Relaxed structures: BaMgSi

In BaMgSi, every Si atom was replaced by Ga or Ge. Each began in the structure of BaMgSi, and the atoms and the lattice relaxed within its symmetry.

BaMgSi (P4/nmm), relaxed in AM05 (VASP):
{"group": "P4/nmm", "origin": 2, "cell": {"a": 4.601, "c": 7.774}, "sites": [["Ba", "2c", 0.25, 0.25, 0.661], ["Mg", "2a", 0.25, 0.75, 0], ["Si", "2c", 0.25, 0.25, 0.2062]]}

BaMgSi (P4/nmm), relaxed in LAK (VASP):
{"group": "P4/nmm", "origin": 2, "cell": {"a": 4.66, "c": 7.903}, "sites": [["Ba", "2c", 0.25, 0.25, 0.6652], ["Mg", "2a", 0.25, 0.75, 0], ["Si", "2c", 0.25, 0.25, 0.2005]]}

BaMgGa (P4/nmm), relaxed in AM05 (VASP):
{"group": "P4/nmm", "origin": 2, "cell": {"a": 4.723, "c": 8.009}, "sites": [["Ba", "2c", 0.25, 0.25, 0.6619], ["Ga", "2c", 0.25, 0.25, 0.2028], ["Mg", "2a", 0.25, 0.75, 0]]}

BaMgGa (P4/nmm), relaxed in LAK (VASP):
{"group": "P4/nmm", "origin": 2, "cell": {"a": 4.829, "c": 8.159}, "sites": [["Ba", "2c", 0.25, 0.25, 0.6665], ["Ga", "2c", 0.25, 0.25, 0.1979], ["Mg", "2a", 0.25, 0.75, 0]]}

BaMgGe (P4/nmm), relaxed in AM05 (VASP):
{"group": "P4/nmm", "origin": 2, "cell": {"a": 4.636, "c": 7.821}, "sites": [["Ba", "2c", 0.25, 0.25, 0.6619], ["Ge", "2c", 0.25, 0.25, 0.2088], ["Mg", "2a", 0.25, 0.75, 0]]}

BaMgGe (P4/nmm), relaxed in LAK (VASP):
{"group": "P4/nmm", "origin": 2, "cell": {"a": 4.717, "c": 7.983}, "sites": [["Ba", "2c", 0.25, 0.25, 0.6673], ["Ge", "2c", 0.25, 0.25, 0.2046], ["Mg", "2a", 0.25, 0.75, 0]]}

BaMgGa (P4/nmm), held on the lattice of BaMgSi, relaxed in r2SCAN (our DFT code):
{"group": "P4/nmm", "origin": 2, "cell": {"a": 4.65, "c": 7.865}, "sites": [["Ba", "2c", 0.25, 0.25, 0.6558], ["Ga", "2c", 0.25, 0.25, 0.2016], ["Mg", "2a", 0.25, 0.75, 0]]}

BaMgGa (P4/nmm), held on the lattice of BaMgSi, relaxed in PBEsol (our DFT code):
{"group": "P4/nmm", "origin": 2, "cell": {"a": 4.591, "c": 7.753}, "sites": [["Ba", "2c", 0.25, 0.25, 0.6511], ["Ga", "2c", 0.25, 0.25, 0.206], ["Mg", "2a", 0.25, 0.75, 0]]}

BaMgGa (P4/nmm), held on the lattice of BaMgSi, relaxed in AM05 (VASP):
{"group": "P4/nmm", "origin": 2, "cell": {"a": 4.601, "c": 7.776}, "sites": [["Ba", "2c", 0.25, 0.25, 0.6526], ["Ga", "2c", 0.25, 0.25, 0.2055], ["Mg", "2a", 0.25, 0.75, 0]]}

BaMgGa (P4/nmm), held on the lattice of BaMgSi, relaxed in LAK (VASP):
{"group": "P4/nmm", "origin": 2, "cell": {"a": 4.66, "c": 7.905}, "sites": [["Ba", "2c", 0.25, 0.25, 0.6559], ["Ga", "2c", 0.25, 0.25, 0.2012], ["Mg", "2a", 0.25, 0.75, 0]]}
